Relaxed structures: LaPdAuAg

Films of LaPdAuAg with (11-20) faces were cut to different thicknesses. Each has the bulk's composition, and bare surfaces. The in-plane lattice was held at the bulk's, and all atoms relaxed.

The (11-20) surface of LaPdAuAg (R3m), 4.6 Å film, relaxed in r2SCAN:
8
Lattice="7.1767 -0.0315 0 -1.1227 5.3484 0 0 0 15.3044" pbc="T T F"
Ag -0.519 2.742 6.307
Au 5.014 0.288 6.372
Pd 1.006 5.046 6.749
La 2.965 2.634 6.81
La 5.992 5.293 8.495
Pd 5.155 2.356 8.555
Au 0.864 2.978 8.932
Ag 3.631 0.052 8.997

The (11-20) surface of LaPdAuAg (R3m), 4.6 Å film, relaxed in PBEsol:
8
Lattice="7.083 0 0 -1.085 5.2678 0 0 0 15.3044" pbc="T T F"
Ag -0.496 2.68 6.342
Au 4.949 0.323 6.392
Pd 1.015 4.975 6.722
La 2.933 2.618 6.801
La 5.932 5.252 8.503
Pd 5.099 2.342 8.582
Au 0.865 2.956 8.913
Ag 3.588 0.046 8.962

The (11-20) surface of LaPdAuAg (R3m), 6.9 Å film, relaxed in r2SCAN:
12
Lattice="7.1767 -0.0315 0 -1.1227 5.3484 0 0 0 17.6088" pbc="T T F"
Au 5.147 0.323 6.426
Ag 6.4 2.891 6.429
Pd 1.129 4.878 6.606
La 2.963 2.558 6.653
La 7.149 0.03 8.804
Pd 5.022 2.459 8.804
Au 0.878 2.953 8.804
Ag 2.6 5.297 8.804
La 2.963 2.558 10.956
Pd 1.129 4.878 11.002
Au 5.147 0.323 11.182
Ag 6.4 2.891 11.179

The (11-20) surface of LaPdAuAg (R3m), 6.9 Å film, relaxed in PBEsol:
12
Lattice="7.083 0 0 -1.085 5.2678 0 0 0 17.6088" pbc="T T F"
Au 5.18 0.278 6.453
Ag 6.195 3.044 6.452
Pd 1.154 4.85 6.648
La 2.913 2.458 6.685
La 0 0.089 8.804
Pd 4.952 2.397 8.804
Au 0.83 2.939 8.804
Ag 2.707 5.101 8.804
La 2.913 2.458 10.924
Pd 1.154 4.85 10.961
Au 5.18 0.278 11.156
Ag 6.195 3.044 11.157

The (11-20) surface of LaPdAuAg (R3m), 9.2 Å film, relaxed in r2SCAN:
16
Lattice="7.1767 -0.0315 0 -1.1227 5.3484 0 0 0 19.9133" pbc="T T F"
Au 5.055 0.308 6.4
Ag 6.525 2.727 6.438
Pd 1.131 4.83 6.547
La 3.032 2.642 6.669
La 7.132 -0.001 8.707
Ag 3.516 0.116 8.819
Pd 5.089 2.381 8.784
Au 0.928 3.007 8.822
Au 5.078 0.317 11.091
Ag 6.543 2.775 11.094
Pd 0.94 5.071 11.129
La 2.982 2.689 11.206
La -1.118 5.332 13.245
Pd 5.281 2.14 13.366
Ag 3.498 0.069 13.476
Au 0.905 2.998 13.513

The (11-20) surface of LaPdAuAg (R3m), 9.2 Å film, relaxed in PBEsol:
16
Lattice="7.083 0 0 -1.085 5.2678 0 0 0 19.9133" pbc="T T F"
Au 5.02 0.288 6.396
Ag 6.397 2.744 6.488
Pd 1.132 4.775 6.578
La 3.006 2.577 6.709
La 7.022 0.062 8.714
Ag 3.55 0.079 8.8
Au 0.9 3.005 8.82
Pd 5.027 2.392 8.851
Au 4.984 0.371 11.093
Ag -0.534 2.713 11.113
Pd 0.943 5.026 11.062
La 2.938 2.696 11.2
La 6.005 5.211 13.204
Pd 5.216 2.141 13.335
Ag 3.398 0.11 13.425
Au 0.936 2.922 13.518

The (11-20) surface of LaPdAuAg (R3m), 11.5 Å film, relaxed in r2SCAN:
20
Lattice="7.1767 -0.0315 0 -1.1227 5.3484 0 0 0 22.2177" pbc="T T F"
Ag 6.209 3.337 6.417
Au 5.236 0.078 6.479
Pd 1.247 4.953 6.491
La 2.976 2.458 6.665
Pd 5.152 2.233 8.681
La 0.038 0.048 8.838
Au 0.862 2.972 8.757
Ag 2.497 5.29 8.824
Au 5.097 0.334 11.109
La 2.963 2.608 11.109
Ag 6.35 2.863 11.109
Pd 1.015 4.918 11.109
La 0.038 0.048 13.379
Ag 2.497 5.29 13.393
Pd 5.152 2.233 13.536
Au 0.862 2.972 13.461
La 2.976 2.458 15.553
Au 5.236 0.078 15.739
Pd 1.247 4.953 15.726
Ag 6.209 3.337 15.801

The (11-20) surface of LaPdAuAg (R3m), 11.5 Å film, relaxed in PBEsol:
20
Lattice="7.083 0 0 -1.085 5.2678 0 0 0 22.2177" pbc="T T F"
Au 5.188 0.136 6.517
Ag 6.13 3.263 6.468
Pd 1.229 4.881 6.551
La 2.952 2.442 6.715
Pd 5.073 2.223 8.736
La 0.044 0.058 8.842
Au 0.84 2.947 8.782
Ag 2.54 5.165 8.837
Au 5.033 0.384 11.109
La 2.92 2.588 11.109
Ag 6.272 2.896 11.109
Pd 1.041 4.88 11.109
La 0.044 0.058 13.376
Au 0.84 2.947 13.436
Ag 2.54 5.165 13.381
Pd 5.073 2.223 13.482
La 2.952 2.442 15.502
Au 5.188 0.136 15.701
Ag 6.13 3.263 15.749
Pd 1.229 4.881 15.667
